Relaxed structures: FeCo4

Films of FeCo4 were cut with (0001), (10-10) or (10-11) faces. Each has the bulk's composition, and bare surfaces. Indices refer to the conventional cell of the ordered crystal (P-3m1). On the hexagonal axes of the simpler crystal in which Fe and Co aren't told apart, (0001) is of the type {0001}, (10-10) is of the type {10-10} and (10-11) is of the type {50-51}. The in-plane lattice was held at the bulk's, and all atoms relaxed.

The (0001) surface of FeCo4 (P-3m1), 20.2 Å film, spin-polarized, relaxed in PBEsol:
10
Lattice="2.4532 0 0 -1.2266 2.1245 0 0 0 31.172" pbc="T T F"
Co 1.227 0.708 6.564
Co 0 1.416 8.49
Co 1.227 0.708 10.496
Fe 0 1.416 12.529
Co 1.227 0.708 14.6
Co 0 1.416 16.572
Fe 1.227 0.708 18.643
Co 0 1.416 20.676
Co 1.227 0.708 22.682
Co 0 1.416 24.608

The (0001) surface of FeCo4 (P-3m1), 20.2 Å film, spin-polarized, relaxed in r2SCAN:
10
Lattice="2.4809 0 0 -1.2404 2.1485 0 0 0 31.172" pbc="T T F"
Co 1.24 0.716 6.334
Co 0 1.432 8.277
Co 1.24 0.716 10.318
Fe 0 1.432 12.467
Co 1.24 0.716 14.602
Co 0 1.432 16.57
Fe 1.24 0.716 18.705
Co 0 1.432 20.854
Co 1.24 0.716 22.895
Co 0 1.432 24.838

The (10-10) surface of FeCo4 (P-3m1), 8.5 Å film, spin-polarized, relaxed in PBEsol:
40
Lattice="2.4532 0 0 0 20.1562 0 0 0 20.0824" pbc="T T F"
Fe 1.227 3.056 6.568
Co 1.227 7.079 6.588
Co 1.227 11.058 6.573
Co 1.227 15.034 6.565
Co 1.227 19.178 6.584
Fe 0 17.102 7.065
Co 0 1 7.202
Co 0 5.106 7.214
Co 0 9.078 7.191
Co 0 13.05 7.175
Co 0 7.092 8.639
Co 0 11.064 8.623
Co 0 15.046 8.604
Co 0 19.163 8.619
Fe 0 3.052 8.684
Fe 1.227 17.102 9.247
Co 1.227 0.977 9.32
Co 1.227 5.119 9.337
Co 1.227 9.079 9.323
Co 1.227 13.062 9.3
Co 1.227 15.037 10.746
Fe 1.227 3.054 10.836
Co 1.227 7.094 10.782
Co 1.227 11.078 10.759
Co 1.227 19.18 10.763
Co 0 13.064 11.444
Fe 0 17.104 11.399
Co 0 0.994 11.463
Co 0 5.11 11.479
Co 0 9.093 11.46
Co 0 7.106 12.908
Co 0 11.078 12.891
Co 0 15.05 12.868
Co 0 19.157 12.881
Fe 0 3.054 13.017
Co 1.227 0.978 13.499
Co 1.227 5.122 13.518
Co 1.227 9.098 13.509
Co 1.227 13.077 13.495
Fe 1.227 17.1 13.514

The (10-11) surface of FeCo4 (P-3m1), 8.5 Å film, spin-polarized, relaxed in PBEsol:
40
Lattice="2.4532 0 0 -1.2266 20.2679 0 0 0 21.0828" pbc="T T F"
Co 0 1.186 6.704
Co 0 15.318 6.671
Co 0 11.364 7.015
Fe 1.227 17.42 7.025
Co 0 7.382 7.368
Co 1.227 13.403 7.436
Fe 0 3.354 7.599
Co 1.227 9.435 7.785
Co 1.227 5.456 8.141
Co 1.227 19.585 8.093
Co 1.227 1.378 8.708
Co 1.227 15.518 8.704
Co 1.227 11.545 9.052
Fe 0 17.632 9.145
Co 1.227 7.578 9.402
Co 0 13.602 9.55
Fe 1.227 3.545 9.775
Co 0 9.627 9.907
Co 0 19.811 10.238
Co 0 5.667 10.253
Co 0 1.57 10.845
Co 0 15.714 10.83
Co 0 11.755 11.176
Fe 1.227 17.836 11.308
Co 0 7.78 11.532
Co 1.227 13.804 11.68
Fe 0 3.749 11.938
Co 1.227 9.837 12.03
Co 1.227 5.863 12.379
Co 1.227 20.004 12.375
Co 1.227 15.926 12.942
Co 1.227 1.797 12.989
Co 1.227 11.947 13.297
Fe 0 18.027 13.484
Co 1.227 7.979 13.647
Co 0 14 13.715
Fe 1.227 3.962 14.058
Co 0 10.018 14.068
Co 0 6.063 14.412
Co 0 20.196 14.379
